Cubic CsRbScInF6 from first principles

This crystal was derived from Cs2ScInBr6 (Fm-3m) by replacing Br by F, then replacing 50% of the Cs by Rb in an ordered pattern.

Structure relaxed by PBE in the program GPAW. Also run on that structure: the hybrid HSE06 (VASP). Relaxed separately: the machine-learned potential SevenNet-0.

Computing times, on virtual CPUs of a shared server
Method | k-points | One run
PBE (GPAW) | 5×5×5 | 3.3 min on 2 CPUs
r2SCAN (VASP) | 5×5×5 | not given
HSE06 (VASP) | 3×3×3 | not given
SevenNet-0 | n/a | under 1 s on 1 CPU
One run is the wall time to compute the 10-atom cell from scratch, at fixed geometry with those k-points, plus any analysis of its bands, orbitals and charges, which differs between methods.

A machine-learned potential finds that this structure, once disturbed, distorts and gains at least 6 meV per atom. The HSE06 k-mesh misses a band edge, which was reached by a step of 0.18 eV along the PBE bands. In PBE, the conduction edge lies off the points of symmetry and was only roughly located, which at times puts the electron mass 10% or more off.

The crystal is cubic (F-43m). Its primitive cell in JSON:
{"lattice_angstrom": [[0.0, 4.6949, 4.6949], [4.6949, 0.0, 4.6949], [4.6949, 4.6949, 0.0]], "species": ["Sc", "F", "F", "F", "F", "F", "F", "In", "Rb", "Cs"], "fractional": [[0.0, 0.0, 0.0], [0.783, 0.217, 0.217], [0.217, 0.217, 0.783], [0.217, 0.783, 0.783], [0.217, 0.783, 0.217], [0.783, 0.217, 0.783], [0.783, 0.783, 0.217], [0.5, 0.5, 0.5], [0.75, 0.75, 0.75], [0.25, 0.25, 0.25]]}

At 0 K, PBE finds it unstable, with imaginary vibration at the zone centre (down to 63i cm⁻¹).

Property | Method and value
Band gap (eV) | PBE gives 4.05, HSE06 gives 5.03
Formation energy (eV/atom) | PBE gives −3.042, SevenNet-0 gives −3.050
Volume per atom (Å³) | PBE gives 20.70, SevenNet-0 gives 20.65
Harmonic-mean electron mass (m_e) | PBE gives 1.003
Harmonic-mean hole mass (m_e) | PBE gives 1.24

In PBE the gap is indirect; the valence edge is mainly In s and F p.